Relaxed structures: K3F2Br

A uniaxial stress strained K3F2Br along [100]. Positive strain is tensile. Indices refer to the conventional cell of the ordered crystal (Immm). The atoms and the rest of the lattice relaxed, so that the only stress is the imposed one.

K3F2Br (Immm), relaxed in SG4 (VASP):
{"group": "Immm", "cell": {"a": 4.307, "b": 5.277, "c": 13.533}, "sites": [["Br", "2c", 0, 0, 0.5], ["F", "4i", 0, 0, 0.1898], ["K", "2a", 0, 0, 0], ["K", "4j", 0, 0.5, 0.2026]]}

K3F2Br (Immm), relaxed in r2SCAN+rVV10 (our DFT code):
{"group": "Immm", "cell": {"a": 4.262, "b": 5.202, "c": 13.302}, "sites": [["Br", "2c", 0, 0, 0.5], ["F", "4i", 0, 0, 0.1902], ["K", "2a", 0, 0, 0], ["K", "4j", 0, 0.5, 0.2023]]}

K3F2Br (Immm), +1.5% uniaxial strain along [100], relaxed in r2SCAN (our DFT code):
{"group": "Immm", "cell": {"a": 4.375, "b": 5.223, "c": 13.329}, "sites": [["Br", "2c", 0, 0, 0.5], ["F", "4i", 0, 0, 0.191], ["K", "2a", 0, 0, 0], ["K", "4j", 0, 0.5, 0.2049]]}

K3F2Br (Immm), +1.5% uniaxial strain along [100], relaxed in PBEsol (our DFT code):
{"group": "Immm", "cell": {"a": 4.329, "b": 5.209, "c": 13.318}, "sites": [["Br", "2c", 0, 0, 0.5], ["F", "4i", 0, 0, 0.1906], ["K", "2a", 0, 0, 0], ["K", "4j", 0, 0.5, 0.204]]}

K3F2Br (Immm), +1.5% uniaxial strain along [100], relaxed in SG4 (VASP):
{"group": "Immm", "cell": {"a": 4.372, "b": 5.263, "c": 13.47}, "sites": [["Br", "2c", 0, 0, 0.5], ["F", "4i", 0, 0, 0.1904], ["K", "2a", 0, 0, 0], ["K", "4j", 0, 0.5, 0.2041]]}

K3F2Br (Immm), +1.5% uniaxial strain along [100], relaxed in r2SCAN+rVV10 (our DFT code):
{"group": "Immm", "cell": {"a": 4.326, "b": 5.189, "c": 13.222}, "sites": [["Br", "2c", 0, 0, 0.5], ["F", "4i", 0, 0, 0.1911], ["K", "2a", 0, 0, 0], ["K", "4j", 0, 0.5, 0.2038]]}

K3F2Br (Immm), +1.5% uniaxial strain along [100], relaxed in HSE06 (our DFT code):
{"group": "Immm", "cell": {"a": 4.409, "b": 5.268, "c": 13.491}, "sites": [["Br", "2c", 0, 0, 0.5], ["F", "4i", 0, 0, 0.1906], ["K", "2a", 0, 0, 0], ["K", "4j", 0, 0.5, 0.2053]]}

K3F2Br (Immm), +3% uniaxial strain along [100], relaxed in r2SCAN (our DFT code):
{"group": "Immm", "cell": {"a": 4.44, "b": 5.209, "c": 13.259}, "sites": [["Br", "2c", 0, 0, 0.5], ["F", "4i", 0, 0, 0.1918], ["K", "2a", 0, 0, 0], ["K", "4j", 0, 0.5, 0.2067]]}

K3F2Br (Immm), +3% uniaxial strain along [100], relaxed in PBEsol (our DFT code):
{"group": "Immm", "cell": {"a": 4.393, "b": 5.195, "c": 13.253}, "sites": [["Br", "2c", 0, 0, 0.5], ["F", "4i", 0, 0, 0.1914], ["K", "2a", 0, 0, 0], ["K", "4j", 0, 0.5, 0.2056]]}

K3F2Br (Immm), +3% uniaxial strain along [100], relaxed in SG4 (VASP):
{"group": "Immm", "cell": {"a": 4.436, "b": 5.248, "c": 13.41}, "sites": [["Br", "2c", 0, 0, 0.5], ["F", "4i", 0, 0, 0.1911], ["K", "2a", 0, 0, 0], ["K", "4j", 0, 0.5, 0.2058]]}

K3F2Br (Immm), +3% uniaxial strain along [100], relaxed in r2SCAN+rVV10 (our DFT code):
{"group": "Immm", "cell": {"a": 4.39, "b": 5.176, "c": 13.146}, "sites": [["Br", "2c", 0, 0, 0.5], ["F", "4i", 0, 0, 0.1919], ["K", "2a", 0, 0, 0], ["K", "4j", 0, 0.5, 0.2055]]}

K3F2Br (Immm), +3% uniaxial strain along [100], relaxed in HSE06 (our DFT code):
{"group": "Immm", "cell": {"a": 4.474, "b": 5.252, "c": 13.431}, "sites": [["Br", "2c", 0, 0, 0.5], ["F", "4i", 0, 0, 0.1912], ["K", "2a", 0, 0, 0], ["K", "4j", 0, 0.5, 0.2071]]}

K3F2Br (Immm), +4.5% uniaxial strain along [100], relaxed in r2SCAN (our DFT code):
{"group": "Immm", "cell": {"a": 4.504, "b": 5.194, "c": 13.192}, "sites": [["Br", "2c", 0, 0, 0.5], ["F", "4i", 0, 0, 0.1925], ["K", "2a", 0, 0, 0], ["K", "4j", 0, 0.5, 0.2087]]}

K3F2Br (Immm), +4.5% uniaxial strain along [100], relaxed in PBEsol (our DFT code):
{"group": "Immm", "cell": {"a": 4.457, "b": 5.18, "c": 13.19}, "sites": [["Br", "2c", 0, 0, 0.5], ["F", "4i", 0, 0, 0.192], ["K", "2a", 0, 0, 0], ["K", "4j", 0, 0.5, 0.2075]]}

K3F2Br (Immm), +4.5% uniaxial strain along [100], relaxed in SG4 (VASP):
{"group": "Immm", "cell": {"a": 4.501, "b": 5.233, "c": 13.354}, "sites": [["Br", "2c", 0, 0, 0.5], ["F", "4i", 0, 0, 0.1917], ["K", "2a", 0, 0, 0], ["K", "4j", 0, 0.5, 0.2077]]}

K3F2Br (Immm), +4.5% uniaxial strain along [100], relaxed in r2SCAN+rVV10 (our DFT code):
{"group": "Immm", "cell": {"a": 4.454, "b": 5.162, "c": 13.072}, "sites": [["Br", "2c", 0, 0, 0.5], ["F", "4i", 0, 0, 0.1927], ["K", "2a", 0, 0, 0], ["K", "4j", 0, 0.5, 0.2074]]}

K3F2Br (Immm), +4.5% uniaxial strain along [100], relaxed in HSE06 (our DFT code):
{"group": "Immm", "cell": {"a": 4.539, "b": 5.235, "c": 13.375}, "sites": [["Br", "2c", 0, 0, 0.5], ["F", "4i", 0, 0, 0.1918], ["K", "2a", 0, 0, 0], ["K", "4j", 0, 0.5, 0.2091]]}

K3F2Br (Immm), +4.5% uniaxial strain along [100], other dimensions held, relaxed in r2SCAN (our DFT code):
{"group": "Immm", "cell": {"a": 4.504, "b": 5.237, "c": 13.403}, "sites": [["Br", "2c", 0, 0, 0.5], ["F", "4i", 0, 0, 0.1916], ["K", "2a", 0, 0, 0], ["K", "4j", 0, 0.5, 0.2086]]}

K3F2Br (Immm), +4.5% uniaxial strain along [100], other dimensions held, relaxed in PBEsol (our DFT code):
{"group": "Immm", "cell": {"a": 4.457, "b": 5.223, "c": 13.386}, "sites": [["Br", "2c", 0, 0, 0.5], ["F", "4i", 0, 0, 0.1913], ["K", "2a", 0, 0, 0], ["K", "4j", 0, 0.5, 0.2074]]}

K3F2Br (Immm), +4.5% uniaxial strain along [100], other dimensions held, relaxed in SG4 (VASP):
{"group": "Immm", "cell": {"a": 4.501, "b": 5.277, "c": 13.532}, "sites": [["Br", "2c", 0, 0, 0.5], ["F", "4i", 0, 0, 0.191], ["K", "2a", 0, 0, 0], ["K", "4j", 0, 0.5, 0.2076]]}

K3F2Br (Immm), +4.5% uniaxial strain along [100], other dimensions held, relaxed in r2SCAN+rVV10 (our DFT code):
{"group": "Immm", "cell": {"a": 4.454, "b": 5.202, "c": 13.302}, "sites": [["Br", "2c", 0, 0, 0.5], ["F", "4i", 0, 0, 0.1917], ["K", "2a", 0, 0, 0], ["K", "4j", 0, 0.5, 0.2073]]}

K3F2Br (Immm), +4.5% uniaxial strain along [100], other dimensions held, relaxed in HSE06 (our DFT code):
{"group": "Immm", "cell": {"a": 4.539, "b": 5.284, "c": 13.554}, "sites": [["Br", "2c", 0, 0, 0.5], ["F", "4i", 0, 0, 0.1912], ["K", "2a", 0, 0, 0], ["K", "4j", 0, 0.5, 0.2089]]}
